Relaxed structures from a DFT study of La on Zr's site in Pb2ZrTiO6 (R3m)

They can include metastable forms and reference structures, such as a clean host or a free molecule. Learned potentials proposed many of the starting structures, and made any amorphous part.

A periodic cell (LaO36Pb12Ti6Zr5, charge -1), relaxed in r2SCAN:
60
Lattice="5.7339 -6.621 -4.7477 -2.867 8.2762 -4.7477 5.7339 6.621 4.7477" pbc="T T T"
O 3.019 0.063 -7.571
O 3.809 2.614 -7.551
Ti 2.871 1.636 -6.236
O 5.532 -1.628 -5.321
O 4.347 1.011 -5.251
O 2.576 3.311 -5.286
O 4.396 5.671 -5.297
O 1.516 5.976 -5.3
O 7.272 5.996 -5.273
Pb 5.794 3.284 -4.77
Zr 5.734 -0.024 -3.892
Zr 2.902 4.951 -3.897
Zr 8.615 4.968 -3.879
O 6.009 1.764 -2.955
O 3.116 -3.246 -2.86
O 4.126 -0.741 -2.88
O 0.209 1.792 -2.888
O 4.288 3.871 -2.894
O 6.984 4.253 -2.898
O 1.21 4.364 -2.927
O 7.16 -0.967 -2.827
O 3.164 6.637 -2.841
O 1.553 8.647 -2.828
O 7.008 8.809 -2.839
O 4.123 9.222 -2.843
Pb 5.612 -3.318 -2.472
Pb 8.586 1.611 -2.504
Pb 2.896 1.682 -2.49
Pb 0.07 6.511 -2.489
Pb 5.742 6.651 -2.477
Ti 2.859 -1.667 -1.533
Ti 8.589 -1.659 -1.517
Ti -0.027 3.309 -1.525
Ti 5.772 3.318 -1.516
Ti 2.874 8.282 -1.509
O 2.583 -0.065 -0.711
O 4.529 2.225 -0.703
O 1.554 2.799 -0.73
O 8.452 0.048 -0.558
O 7.287 2.672 -0.561
O 4.398 7.535 -0.553
O 4.391 12.219 -0.569
O 10.193 2.335 -0.498
O 5.532 4.912 -0.524
O 1.551 7.235 -0.549
O 7.241 7.253 -0.532
O 2.672 9.884 -0.516
Pb 5.764 -0.059 -0.078
Pb 11.324 -0.032 -0.065
Pb 8.581 4.981 -0.113
Pb 2.907 5.072 -0.111
Pb 5.763 9.947 -0.097
Zr 8.562 1.644 0.855
La 2.836 1.655 0.926
Zr 5.749 6.651 0.861
O 7.121 5.468 1.829
O 3.204 3.661 1.914
O 4.149 6.053 1.936
O 4.279 10.572 1.898
Pb 5.764 3.401 2.277

A periodic cell (LaO36Pb12Ti6Zr5, charge +1), relaxed in r2SCAN:
60
Lattice="5.7339 -6.621 -4.7477 -2.867 8.2762 -4.7477 5.7339 6.621 4.7477" pbc="T T T"
O 4.056 2.251 -7.246
Ti 2.83 1.573 -6.105
O 5.629 -1.563 -5.391
O 1.503 5.719 -5.33
O 4.361 5.791 -5.175
O 7.215 6.013 -5.158
O 2.662 3.221 -5.06
Pb 3.073 -1.686 -4.899
O 3.997 0.724 -4.942
Pb 5.843 3.182 -4.885
Pb 0.152 3.274 -4.855
Zr 5.822 -0.048 -3.928
Zr 2.915 4.955 -3.851
Zr 8.631 4.961 -3.904
O 6.933 4.112 -2.979
O 4.43 -1.102 -2.872
O 1.183 4.297 -2.909
O 2.586 6.846 -2.883
O 7.108 8.989 -2.857
O 1.644 -0.867 -2.83
O 7.325 -0.853 -2.836
O 5.624 1.717 -2.839
O 4.155 9.026 -2.698
Pb 3.117 1.667 -2.642
O 4.151 4.012 -2.569
Pb 0.094 6.381 -2.588
O 8.374 6.561 -2.645
Pb 5.403 -3.39 -2.539
Pb 8.782 1.571 -2.472
Pb 5.919 6.659 -2.514
Ti 5.899 3.404 -1.577
Ti 2.843 -1.708 -1.531
Ti 8.569 -1.705 -1.505
Ti -0.007 3.275 -1.525
Ti 2.96 8.195 -1.453
O 3.217 -0.108 -0.677
O 1.208 7.638 -0.68
O 2.555 9.977 -0.684
O 7.264 2.576 -0.634
O 1.507 2.774 -0.63
O 6.887 7.546 -0.551
Pb 5.657 -0.283 -0.452
O 8.676 0.059 -0.538
O 5.745 4.973 -0.514
O 4.436 2.536 -0.437
O 10.116 2.476 -0.448
O 4.095 7.391 -0.357
O 4.377 12.451 -0.41
Pb 11.097 -0.067 -0.063
Pb 3.054 4.848 -0.089
O 5.001 1.734 0.672
La 2.636 1.514 0.893
Zr 8.414 1.61 0.885
Zr 5.829 6.591 0.941
O 5.735 8.4 1.927
O 8.695 3.318 1.953
O 4.311 5.843 2.021
O 4.217 10.638 1.967
O 3.153 3.484 2.053
Pb 5.642 3.437 2.291

A periodic cell (LaO36Pb12Ti6Zr5, charge +3), relaxed in r2SCAN:
60
Lattice="5.7339 -6.621 -4.7477 -2.867 8.2762 -4.7477 5.7339 6.621 4.7477" pbc="T T T"
O 3.922 2.404 -7.442
Pb 2.861 4.735 -7.274
Ti 2.847 1.57 -6.164
O 5.87 -1.616 -5.321
O 1.37 5.66 -5.303
O 7.187 5.819 -5.31
O 4.098 0.689 -5.146
O 2.79 3.272 -5.127
O 4.275 5.981 -5.104
O 4.395 -4.047 -5.036
Pb 0.197 3.323 -4.919
Pb 5.771 3.125 -4.843
Zr 5.749 -0.041 -3.905
Zr 8.637 4.918 -3.869
Zr 2.894 4.953 -3.818
La 0.047 9.691 -3.705
O 7.011 3.951 -3.058
O 4.311 -1.179 -2.929
O 5.472 1.72 -2.851
O 1.228 4.164 -2.893
O 2.473 6.828 -2.865
O 4.179 8.785 -2.909
O 7.349 -0.636 -2.793
O 7.047 9.031 -2.784
O 8.202 -3.14 -2.726
O 8.345 6.606 -2.747
Pb 2.93 1.666 -2.599
Pb 8.588 1.556 -2.526
O 4.196 4.071 -2.55
Pb 0.067 6.272 -2.518
Pb 5.889 6.7 -2.53
Ti 3.013 -1.641 -1.559
Ti 5.883 3.435 -1.603
Ti 8.557 -1.747 -1.519
Ti 0.004 3.183 -1.465
Ti 2.977 8.186 -1.474
O 2.792 10.051 -0.877
O 3.189 -0.019 -0.747
O 7.246 2.426 -0.75
O 8.763 0.04 -0.617
O 1.543 2.546 -0.61
O 6.044 5.016 -0.647
O 1.269 7.726 -0.587
O 6.983 7.596 -0.479
O 4.259 12.523 -0.465
O 4.133 7.339 -0.409
Pb 5.916 -0.183 -0.29
O 4.538 2.79 -0.179
Pb 8.686 4.882 -0.176
Pb 2.808 4.756 -0.08
Pb 11.216 -0.014 -0.011
Zr 8.459 1.617 0.859
Zr 5.767 6.618 0.866
O 5.196 2.288 1.013
O 4.437 5.313 1.834
O 8.112 3.306 1.962
O 7.233 5.734 1.952
O 5.615 8.298 2.025
O 4.278 10.728 2.046
Pb 5.932 3.741 2.502

A periodic cell (LaO36Pb12Ti6Zr5, atomic moments summing to 0.9 μB), relaxed in r2SCAN:
60
Lattice="5.7339 -6.621 -4.7477 -2.867 8.2762 -4.7477 5.7339 6.621 4.7477" pbc="T T T"
O 3.083 0.106 -7.622
O 3.75 2.694 -7.602
Ti 2.872 1.658 -6.24
O 4.369 1.027 -5.287
O 2.595 3.282 -5.251
O 4.332 5.723 -5.285
O 7.216 5.944 -5.276
O 5.595 -1.649 -5.241
O 1.473 6.004 -5.192
Pb 5.785 3.365 -4.784
Zr 5.707 0.032 -3.896
Zr 2.899 4.913 -3.897
Zr 8.634 4.988 -3.885
O 6.057 1.853 -2.975
O 0.19 1.772 -2.859
O 4.279 3.848 -2.903
O 6.914 4.426 -2.889
O 7.126 -0.811 -2.768
O 4.122 -0.713 -2.821
O 1.266 4.359 -2.841
O 3.415 6.643 -2.83
O 1.594 8.445 -2.814
O 6.93 8.691 -2.783
O 4.098 9.323 -2.813
Pb 5.885 -3.242 -2.521
Pb 8.504 1.545 -2.508
Pb 2.814 1.686 -2.464
Pb 0.006 6.453 -2.481
Pb 5.758 6.619 -2.376
Ti 2.93 -1.662 -1.519
Ti 8.643 -1.648 -1.497
Ti -0.038 3.285 -1.481
Ti 5.743 3.31 -1.52
Ti 2.89 8.279 -1.458
O 2.488 -0.086 -0.667
O 4.495 2.262 -0.698
O 1.516 2.714 -0.661
O 7.273 2.693 -0.562
O 5.514 4.962 -0.573
O 4.35 12.192 -0.604
O 8.41 0.051 -0.532
O 1.624 7.205 -0.489
O 7.27 7.203 -0.54
O 4.479 7.607 -0.549
O 2.643 9.864 -0.463
O 10.192 2.343 -0.436
Pb 5.885 -0.124 -0.095
Pb 2.801 4.984 -0.107
Pb 8.569 4.973 -0.1
Pb 5.749 9.94 -0.085
Zr 8.591 1.657 0.872
Zr 5.717 6.63 0.888
La 2.965 1.572 0.977
O 7.116 5.485 1.815
O 8.736 3.389 1.915
O 2.778 3.621 1.932
O 4.123 5.941 1.928
O 4.296 10.623 1.935
Pb 5.932 3.38 2.253
Pb 5.703 6.61 4.655

A periodic cell (LaO36Pb12Ti6Zr5, charge +2, atomic moments summing to 0.9 μB), relaxed in r2SCAN:
60
Lattice="5.7339 -6.621 -4.7477 -2.867 8.2762 -4.7477 5.7339 6.621 4.7477" pbc="T T T"
O 3.897 2.402 -7.4
Pb 2.823 4.798 -7.225
Ti 2.828 1.563 -6.148
O 5.874 -1.614 -5.322
O 1.407 5.678 -5.31
O 4.257 5.926 -5.163
O 7.152 5.857 -5.234
O 4.402 -4.08 -5.072
O 4.07 0.692 -5.112
O 2.736 3.261 -5.116
Pb 5.834 3.156 -4.85
Pb 0.201 3.294 -4.88
Pb 8.297 8.225 -4.753
Zr 5.743 -0.036 -3.91
Zr 8.663 4.927 -3.888
Zr 2.916 4.951 -3.819
O 7.006 4.017 -3.026
O 4.353 -1.156 -2.914
O 5.534 1.74 -2.864
O 1.233 4.204 -2.892
O 2.515 6.836 -2.885
O 7.325 -0.651 -2.804
O 4.136 8.905 -2.844
O 7.038 9 -2.801
O 8.343 6.614 -2.742
Pb 2.95 1.638 -2.579
O 4.224 4.082 -2.575
Pb 8.603 1.522 -2.509
Pb 0.089 6.28 -2.524
Pb 5.891 6.689 -2.506
Ti 5.897 3.435 -1.61
Ti 2.978 -1.674 -1.543
Ti 8.595 -1.732 -1.512
Ti -0.01 3.199 -1.472
Ti 2.975 8.186 -1.453
O 3.238 -0.032 -0.746
O 7.269 2.463 -0.738
O 2.725 9.978 -0.712
O 8.725 0.05 -0.587
O 1.531 2.557 -0.634
O 5.975 4.982 -0.574
O 1.247 7.689 -0.63
O 6.945 7.579 -0.507
O 4.307 12.509 -0.454
O 4.137 7.332 -0.418
Pb 5.865 -0.214 -0.315
O 4.473 2.677 -0.323
Pb 2.808 4.791 -0.051
Pb 8.697 4.883 -0.13
O 5.131 2.052 0.793
Zr 8.457 1.627 0.871
Zr 5.771 6.6 0.908
La 2.81 1.411 0.994
O 8.341 3.35 1.929
O 4.336 5.551 1.918
O 7.31 5.8 1.928
O 2.597 3.498 1.998
O 5.654 8.352 1.973
O 4.286 10.745 2.054
Pb 5.896 3.616 2.411

A periodic cell (LaO36Pb12Ti6Zr5, charge +3), relaxed in r2SCAN:
60
Lattice="5.7339 -6.621 -4.7477 -2.867 8.2762 -4.7477 5.7339 6.621 4.7477" pbc="T T T"
O 4.148 1.858 -7.567
O 1.667 2.648 -7.521
Ti 2.853 1.71 -6.172
O 7.024 5.549 -5.328
O 4.184 6.059 -5.295
O 5.936 -1.692 -5.151
O 4.122 0.58 -5.239
O 3.151 3.246 -5.164
O 1.351 5.62 -5.225
Pb 5.721 3.347 -4.808
Zr 5.675 0.108 -3.896
Zr 8.621 4.876 -3.92
Zr 2.864 5.013 -3.874
O 8.091 -2.824 -2.892
O 5.328 1.901 -2.922
O 7.504 3.43 -2.871
O 4.825 4.651 -2.935
O 4.672 8.406 -2.902
O 2.052 9.279 -2.872
O 4.43 -1.055 -2.773
O 1.6 -0.718 -2.798
O 7.499 -0.116 -2.846
O 1.462 3.875 -2.797
O -1.247 4.445 -2.777
O 7.81 6.465 -2.795
O 2.619 6.652 -2.795
Pb 5.649 -3.163 -2.494
Pb 2.824 1.625 -2.452
Pb -0.01 6.559 -2.543
Pb 8.634 1.647 -2.252
Pb 5.731 6.602 -2.246
Ti 8.645 -1.675 -1.497
Ti 2.88 -1.65 -1.457
Ti 5.747 3.26 -1.489
Ti 0.001 3.407 -1.481
Ti 2.832 8.243 -1.51
O 4.198 2.831 -0.662
O 3.088 -0.061 -0.581
O 8.897 0.098 -0.634
O 1.124 2.217 -0.642
O 9.805 2.69 -0.587
O 6.054 4.993 -0.603
O 4.261 7.136 -0.629
O 1.328 7.682 -0.578
O 3.231 9.891 -0.555
O 7.01 2.242 -0.493
O 6.987 7.648 -0.495
O 4.22 12.593 -0.438
Pb 5.812 -0.057 -0.129
Pb 8.598 4.992 -0.115
Pb 2.84 5.069 -0.138
Pb 5.719 9.923 -0.119
Zr 5.707 6.591 0.943
Zr 8.697 1.617 0.952
La 2.86 1.687 1.033
O 5.038 8.363 1.843
O 4.36 5.493 1.895
O 8.375 3.32 1.986
Pb 5.873 3.356 2.254
Pb 5.752 6.584 4.637

A periodic cell (LaO36Pb12Ti6Zr5, charge +1), relaxed in r2SCAN:
60
Lattice="5.7339 -6.621 -4.7477 -2.867 8.2762 -4.7477 5.7339 6.621 4.7477" pbc="T T T"
O 4.135 1.839 -7.575
O 1.667 2.699 -7.528
Ti 2.852 1.697 -6.189
O 4.067 0.536 -5.268
O 1.35 5.602 -5.298
O 7.047 5.606 -5.335
O 4.183 5.997 -5.313
O 5.922 -1.668 -5.249
O 3.118 3.225 -5.141
Pb 5.711 3.391 -4.782
Zr 5.688 0.042 -3.897
Zr 8.567 4.863 -3.916
Zr 2.825 5.018 -3.897
O 4.325 -1.156 -2.907
O 5.384 1.849 -2.921
O 7.207 3.77 -2.9
O 4.693 4.702 -2.92
O 7.838 6.604 -2.879
O 4.686 8.391 -2.887
O 2.157 9.319 -2.869
O 7.238 -0.559 -2.785
O 1.473 3.972 -2.802
O -1.305 4.363 -2.79
O 2.573 6.709 -2.834
Pb 5.714 -3.163 -2.544
Pb 8.648 1.534 -2.505
Pb -0.032 6.429 -2.485
Pb 2.851 1.665 -2.442
Pb 5.738 6.575 -2.241
Ti 2.862 -1.682 -1.499
Ti 8.605 -1.676 -1.522
Ti -0.004 3.279 -1.481
Ti 5.808 3.273 -1.495
Ti 2.849 8.213 -1.503
O 3.152 -0.068 -0.69
O 4.184 2.82 -0.717
O 8.796 0.034 -0.584
O 1.244 2.293 -0.591
O 6.009 5.006 -0.599
O 4.239 7.167 -0.591
O 6.957 7.63 -0.571
O 6.996 2.299 -0.457
O 9.937 2.654 -0.503
O 1.343 7.67 -0.535
O 3.196 9.891 -0.522
O 4.215 12.619 -0.44
Pb 5.903 -0.06 -0.155
Pb 2.842 4.943 -0.123
Pb 8.636 4.948 -0.122
Pb 5.739 9.913 -0.117
Pb 2.811 14.795 -0.069
Zr 8.709 1.616 0.879
Zr 5.75 6.616 0.938
La 2.926 1.55 1.022
O 2.552 3.635 1.877
O 4.269 5.675 1.896
O 7.324 5.835 1.907
O 5.5 8.412 1.863
O 8.3 3.271 1.981
Pb 5.84 3.361 2.243

A periodic cell (LaO36Pb12Ti6Zr5, charge -1), relaxed in r2SCAN:
60
Lattice="5.7339 -6.621 -4.7477 -2.867 8.2762 -4.7477 5.7339 6.621 4.7477" pbc="T T T"
O 3.02 0.07 -7.575
O 3.829 2.611 -7.569
Ti 2.876 1.648 -6.236
O 5.552 -1.633 -5.315
O 4.361 0.997 -5.265
O 2.609 3.316 -5.286
O 4.387 5.676 -5.307
O 1.519 5.969 -5.292
O 7.27 5.981 -5.28
Pb 5.775 3.293 -4.763
Zr 5.729 -0.013 -3.888
Zr 2.902 4.948 -3.886
Zr 8.617 4.975 -3.883
O 3.1 -3.235 -2.856
O 4.126 -0.743 -2.879
O 0.208 1.789 -2.884
O 5.997 1.762 -2.941
O 4.319 3.887 -2.906
O 7.005 4.238 -2.9
O 1.24 4.346 -2.891
O 7.145 -0.966 -2.82
O 3.186 6.641 -2.844
O 1.562 8.636 -2.815
O 7.025 8.828 -2.817
O 4.128 9.22 -2.844
Pb 5.653 -3.316 -2.462
Pb 8.582 1.637 -2.495
Pb 2.873 1.666 -2.489
Pb 0.059 6.511 -2.463
Pb 5.732 6.65 -2.48
Ti 2.881 -1.673 -1.535
Ti 8.599 -1.651 -1.516
Ti -0.024 3.31 -1.52
Ti 5.772 3.32 -1.516
Ti 2.873 8.284 -1.494
O 2.575 -0.059 -0.717
O 4.506 2.258 -0.708
O 1.533 2.764 -0.701
O 8.434 0.046 -0.55
O 7.278 2.658 -0.556
O 4.421 7.554 -0.565
O 4.387 12.235 -0.578
O 10.171 2.344 -0.509
O 5.553 4.93 -0.539
O 1.563 7.23 -0.528
O 7.26 7.263 -0.522
O 2.701 9.886 -0.515
Pb 5.804 -0.064 -0.053
Pb 11.359 -0.017 -0.058
Pb 8.575 4.989 -0.1
Pb 2.885 5.058 -0.093
Pb 5.757 9.933 -0.091
La 2.872 1.642 0.942
Zr 8.581 1.648 0.865
Zr 5.733 6.649 0.86
O 7.12 5.481 1.83
O 3.167 3.659 1.91
O 4.141 6.043 1.939
O 4.299 10.583 1.89
Pb 5.798 3.412 2.278

A periodic cell (LaO36Pb12Ti6Zr5, charge +3), relaxed in HSE06:
60
Lattice="5.7339 -6.621 -4.7477 -2.867 8.2762 -4.7477 5.7339 6.621 4.7477" pbc="T T T"
O 3.908 2.412 -7.441
Pb 2.858 4.728 -7.235
Ti 2.868 1.583 -6.148
O 5.848 -1.62 -5.327
O 1.349 5.668 -5.314
O 7.16 5.796 -5.325
O 4.106 0.714 -5.155
O 2.78 3.276 -5.138
O 4.254 5.971 -5.126
Pb 0.19 3.332 -4.873
Pb 5.801 3.1 -4.819
Pb 8.338 8.275 -4.719
Zr 5.756 -0.052 -3.893
Zr 8.64 4.931 -3.87
Zr 2.903 4.937 -3.796
O 7.028 3.956 -3.048
O 4.298 -1.161 -2.925
O 5.503 1.709 -2.874
O 1.249 4.165 -2.889
O 2.505 6.806 -2.855
O 4.175 8.774 -2.924
O 7.357 -0.649 -2.82
O 8.346 6.618 -2.775
O 7.039 9.057 -2.806
O 8.203 -3.124 -2.725
Pb 2.926 1.643 -2.578
O 4.221 4.053 -2.588
Pb 8.574 1.548 -2.485
Pb 0.097 6.261 -2.495
Pb 5.91 6.712 -2.506
Ti 3.009 -1.631 -1.554
Ti 5.897 3.451 -1.595
Ti 8.549 -1.766 -1.497
Ti -0.004 3.174 -1.457
Ti 2.987 8.184 -1.458
O 2.8 10.043 -0.895
O 7.235 2.437 -0.752
O 3.138 -0.035 -0.742
O 6.035 5.012 -0.664
O 8.719 0.026 -0.613
O 1.514 2.55 -0.608
O 1.293 7.709 -0.588
O 7.002 7.581 -0.496
O 4.221 12.531 -0.509
O 4.147 7.365 -0.415
O 10.111 2.563 -0.339
Pb 5.933 -0.228 -0.242
O 4.543 2.798 -0.172
Pb 8.689 4.891 -0.144
Pb 2.808 4.774 -0.037
Zr 8.435 1.618 0.869
Zr 5.788 6.633 0.872
La 2.897 1.43 1.026
O 5.158 2.32 1.012
O 4.478 5.302 1.832
O 8.073 3.307 1.939
O 7.259 5.747 1.905
O 5.658 8.309 2.006
O 4.301 10.734 1.987
Pb 5.917 3.734 2.5

A periodic cell (LaO36Pb12Ti6Zr5, charge +2, net moment 1 μB), relaxed in HSE06:
60
Lattice="5.7339 -6.621 -4.7477 -2.867 8.2762 -4.7477 5.7339 6.621 4.7477" pbc="T T T"
O 3.829 2.443 -7.415
Pb 2.686 4.801 -7.159
Ti 2.858 1.561 -6.127
O 5.822 -1.628 -5.316
O 1.445 5.788 -5.305
O 4.245 5.843 -5.256
O 2.647 3.294 -5.172
O 7.164 5.92 -5.205
O 4.133 0.799 -5.12
Pb 0.188 3.229 -4.795
Pb 5.929 3.156 -4.811
Pb 8.274 8.281 -4.73
Zr 5.702 -0.006 -3.885
Zr 8.714 4.968 -3.857
Zr 2.973 4.878 -3.795
O 7.027 4.19 -2.971
O 4.312 -0.997 -2.851
O 7.291 -0.778 -2.887
O 5.882 1.778 -2.901
O 1.285 4.243 -2.868
O 2.659 6.799 -2.9
O 6.98 8.963 -2.867
O 0.145 1.759 -2.826
O 4.058 9.053 -2.776
O 4.331 4.029 -2.676
O 8.411 6.643 -2.734
Pb 2.644 1.481 -2.504
Pb 8.529 1.486 -2.463
Pb 0.208 6.296 -2.503
Pb 5.957 6.719 -2.512
Ti 5.947 3.491 -1.651
Ti 2.916 -1.694 -1.497
Ti 8.659 -1.727 -1.512
Ti -0.056 3.222 -1.459
Ti 2.991 8.194 -1.426
O 2.994 -0.056 -0.695
O 7.329 2.631 -0.695
O 1.285 7.61 -0.712
O 1.501 2.592 -0.607
O 2.647 9.949 -0.616
O 8.497 0.034 -0.544
O 4.498 2.507 -0.469
O 5.836 4.954 -0.518
O 6.993 7.516 -0.522
O 4.312 12.426 -0.508
O 10.145 2.433 -0.422
O 4.172 7.413 -0.402
Pb 5.859 -0.448 -0.337
Pb 2.692 4.834 -0.006
Pb 8.64 4.901 -0.043
O 5.104 1.872 0.509
Zr 8.38 1.64 0.88
Zr 5.709 6.563 0.891
La 2.743 1.447 1.017
O 8.524 3.388 1.906
O 7.299 5.792 1.884
O 2.915 3.524 1.972
O 4.273 5.801 2.041
O 4.333 10.693 2.004
Pb 5.841 3.49 2.423

A periodic cell (LaO36Pb12Ti6Zr5, charge +1), relaxed in HSE06:
60
Lattice="5.7339 -6.621 -4.7477 -2.867 8.2762 -4.7477 5.7339 6.621 4.7477" pbc="T T T"
O 4.05 2.254 -7.234
Ti 2.858 1.583 -6.097
O 5.632 -1.568 -5.391
O 1.497 5.723 -5.343
O 4.35 5.802 -5.19
O 7.205 5.997 -5.184
O 2.665 3.215 -5.053
O 4.01 0.734 -4.953
Pb 3.073 -1.678 -4.852
Pb 5.881 3.155 -4.849
Pb 0.168 3.273 -4.819
Pb 8.202 8.183 -4.781
Zr 5.826 -0.054 -3.922
Zr 8.638 4.962 -3.896
Zr 2.923 4.949 -3.845
O 6.964 4.094 -2.961
O 4.419 -1.098 -2.886
O 5.634 1.709 -2.853
O 1.197 4.305 -2.915
O 2.594 6.842 -2.89
O 7.088 8.987 -2.872
O 7.323 -0.858 -2.845
Pb 3.156 1.688 -2.651
O 8.375 6.576 -2.685
O 4.138 9.027 -2.724
O 4.187 4.005 -2.617
Pb 0.128 6.367 -2.561
Pb 5.376 -3.356 -2.514
Pb 5.943 6.663 -2.475
Pb 8.778 1.569 -2.44
Ti 5.916 3.422 -1.561
Ti 2.821 -1.703 -1.51
Ti 8.554 -1.723 -1.492
Ti -0.019 3.272 -1.524
Ti 2.975 8.193 -1.451
O 3.201 -0.131 -0.664
O 1.472 2.775 -0.654
O 1.241 7.614 -0.666
O 2.565 9.966 -0.69
O 7.235 2.556 -0.626
O 6.916 7.522 -0.552
O 8.68 0.057 -0.545
O 10.093 2.48 -0.493
O 5.763 4.972 -0.525
Pb 5.642 -0.282 -0.404
O 4.434 2.538 -0.442
O 4.117 7.403 -0.394
O 4.368 12.437 -0.436
Pb 3.054 4.89 -0.012
O 4.932 1.75 0.651
La 2.585 1.537 0.866
Zr 8.406 1.613 0.898
Zr 5.844 6.606 0.949
O 8.691 3.325 1.937
O 7.371 5.745 1.919
O 5.744 8.407 1.908
O 4.246 10.654 1.93
O 3.123 3.502 2.044
O 4.303 5.841 1.976
Pb 5.622 3.417 2.3

A periodic cell (LaO36Pb12Ti6Zr5, net moment 1 μB), relaxed in HSE06:
60
Lattice="5.7339 -6.621 -4.7477 -2.867 8.2762 -4.7477 5.7339 6.621 4.7477" pbc="T T T"
O 3.076 0.099 -7.635
O 3.766 2.667 -7.592
Ti 2.886 1.654 -6.229
O 5.614 -1.651 -5.261
O 4.34 0.992 -5.289
O 2.622 3.278 -5.263
O 4.32 5.726 -5.316
O 7.204 5.934 -5.298
O 1.462 5.978 -5.211
Pb 3.038 8.15 -4.793
Pb 5.798 3.35 -4.737
Zr 5.707 0.02 -3.888
Zr 2.912 4.905 -3.903
Zr 8.63 4.989 -3.875
O 6.02 1.833 -2.967
O 0.164 1.779 -2.876
O 4.288 3.85 -2.926
O 1.286 4.346 -2.852
O 6.925 4.408 -2.903
O 7.129 -0.819 -2.798
O 4.13 -0.739 -2.842
O 3.436 6.632 -2.85
O 1.615 8.485 -2.81
O 6.925 8.678 -2.814
O 4.109 9.306 -2.843
Pb 5.875 -3.243 -2.493
Pb 8.495 1.535 -2.485
Pb 0.02 6.426 -2.451
Pb 2.811 1.696 -2.437
Pb 5.741 6.653 -2.334
Ti 2.943 -1.661 -1.508
Ti 8.645 -1.664 -1.494
Ti -0.045 3.278 -1.465
Ti 5.74 3.319 -1.512
Ti 2.875 8.294 -1.447
O 2.556 -0.09 -0.672
O 4.466 2.332 -0.695
O 1.477 2.674 -0.664
O 8.422 0.049 -0.56
O 7.248 2.668 -0.578
O 5.534 4.978 -0.602
O 7.25 7.231 -0.56
O 4.469 7.593 -0.566
O 4.337 12.235 -0.609
O 10.167 2.367 -0.459
O 1.604 7.231 -0.511
O 2.683 9.863 -0.473
Pb 2.799 5.012 -0.064
Pb 8.561 4.974 -0.056
Pb 5.747 9.939 -0.05
Zr 8.579 1.655 0.874
Zr 5.712 6.642 0.89
La 2.959 1.574 0.986
O 7.115 5.513 1.81
O 8.718 3.387 1.901
O 2.783 3.625 1.924
O 4.129 5.931 1.905
O 4.314 10.65 1.923
Pb 5.957 3.402 2.283
Pb 5.7 6.6 4.705

A periodic cell (LaO36Pb12Ti6Zr5, charge -1), relaxed in HSE06:
60
Lattice="5.7339 -6.621 -4.7477 -2.867 8.2762 -4.7477 5.7339 6.621 4.7477" pbc="T T T"
O 3.872 2.509 -7.542
Ti 2.899 1.63 -6.223
O 5.615 -1.633 -5.345
O 4.305 0.924 -5.26
O 2.642 3.299 -5.303
O 4.358 5.736 -5.313
O 1.486 5.878 -5.345
O 7.252 5.964 -5.298
Pb 0.029 3.334 -4.804
Pb 5.782 3.265 -4.715
Pb 2.911 8.21 -4.74
Pb 8.443 8.229 -4.726
Zr 5.734 -0.031 -3.888
Zr 2.906 4.944 -3.903
Zr 8.608 4.963 -3.871
O 5.913 1.75 -2.956
O 3.036 -3.244 -2.887
O 4.162 -0.838 -2.915
O 4.323 3.924 -2.924
O 7.008 4.181 -2.923
O 1.249 4.306 -2.93
O 3.064 6.636 -2.871
O 7.057 8.876 -2.877
O 4.177 9.123 -2.859
O 7.196 -0.897 -2.838
O 8.663 6.677 -2.838
O 1.604 8.744 -2.806
Pb 8.587 1.567 -2.466
Pb 5.56 -3.334 -2.427
Pb 2.928 1.706 -2.445
Pb 0.11 6.459 -2.443
Pb 5.735 6.711 -2.441
Ti 2.863 -1.656 -1.535
Ti 8.581 -1.675 -1.505
Ti -0.031 3.289 -1.53
Ti 5.772 3.334 -1.504
Ti 2.858 8.302 -1.492
O 1.483 2.672 -0.751
O 2.747 -0.07 -0.718
O 4.454 2.346 -0.723
O 8.503 0.056 -0.587
O 10.125 2.396 -0.552
O 7.232 2.603 -0.579
O 7.201 7.306 -0.563
O 4.376 7.48 -0.583
O 4.349 12.293 -0.595
O 5.612 4.928 -0.548
O 1.531 7.283 -0.549
O 2.756 9.887 -0.528
Pb 8.59 4.995 -0.07
Pb 2.922 5.115 -0.031
Zr 8.552 1.65 0.844
Zr 5.757 6.669 0.848
La 2.839 1.661 0.953
O 7.153 5.536 1.829
O 5.856 8.432 1.82
O 3.108 3.671 1.923
O 4.173 6 1.891
O 4.333 10.658 1.871
Pb 5.782 3.464 2.328

A periodic cell (LaO36Pb12Ti6Zr5, net moment 1 μB), relaxed in HSE06:
60
Lattice="5.7339 -6.621 -4.7477 -2.867 8.2762 -4.7477 5.7339 6.621 4.7477" pbc="T T T"
O 3.563 2.666 -7.667
O 3.014 0.076 -7.593
Ti 2.864 1.608 -6.181
O 5.625 -1.619 -5.341
O 4.374 0.977 -5.336
O 4.371 5.772 -5.288
O 1.487 5.911 -5.334
O 7.256 5.933 -5.306
O 2.682 3.272 -5.248
Pb 5.79 3.317 -4.696
Pb 2.911 8.191 -4.721
Zr 5.74 0.014 -3.9
Zr 2.88 4.92 -3.935
Zr 8.614 4.981 -3.842
O 3.08 -3.244 -2.887
O 4.17 -0.81 -2.938
O 5.875 1.778 -2.927
O 4.349 3.994 -2.903
O 7.028 4.182 -2.911
O 1.261 4.303 -2.907
O 3.087 6.647 -2.868
O 7.203 -0.864 -2.832
O 1.68 8.847 -2.816
O 7.158 8.902 -2.845
O 4.298 9.092 -2.828
Pb 5.537 -3.198 -2.497
Pb 8.607 1.531 -2.507
Pb 0.078 6.391 -2.457
Pb 5.598 6.589 -2.451
Pb 2.895 1.704 -2.424
Ti 2.834 -1.665 -1.541
Ti 8.568 -1.682 -1.518
Ti -0.022 3.278 -1.527
Ti 5.728 3.309 -1.499
Ti 2.865 8.294 -1.471
O 2.713 -0.06 -0.727
O 4.403 2.403 -0.663
O 1.495 2.694 -0.719
O 8.591 0.05 -0.576
O 5.613 4.957 -0.585
O 4.397 7.488 -0.565
O 4.353 12.291 -0.604
O 10.14 2.394 -0.545
O 7.211 2.589 -0.545
O 1.552 7.316 -0.536
O 7.247 7.305 -0.531
O 2.807 9.896 -0.525
Pb 11.259 -0.121 -0.158
Pb 8.588 5.014 -0.082
Pb 5.728 9.927 -0.07
Pb 2.897 5.026 -0.038
Zr 8.531 1.697 0.788
Zr 5.755 6.639 0.846
La 2.758 1.58 0.995
O 7.166 5.52 1.82
O 5.863 8.408 1.847
O 3.066 3.628 1.922
O 4.188 5.97 1.905
O 4.363 10.663 1.869
Pb 5.73 3.367 2.334
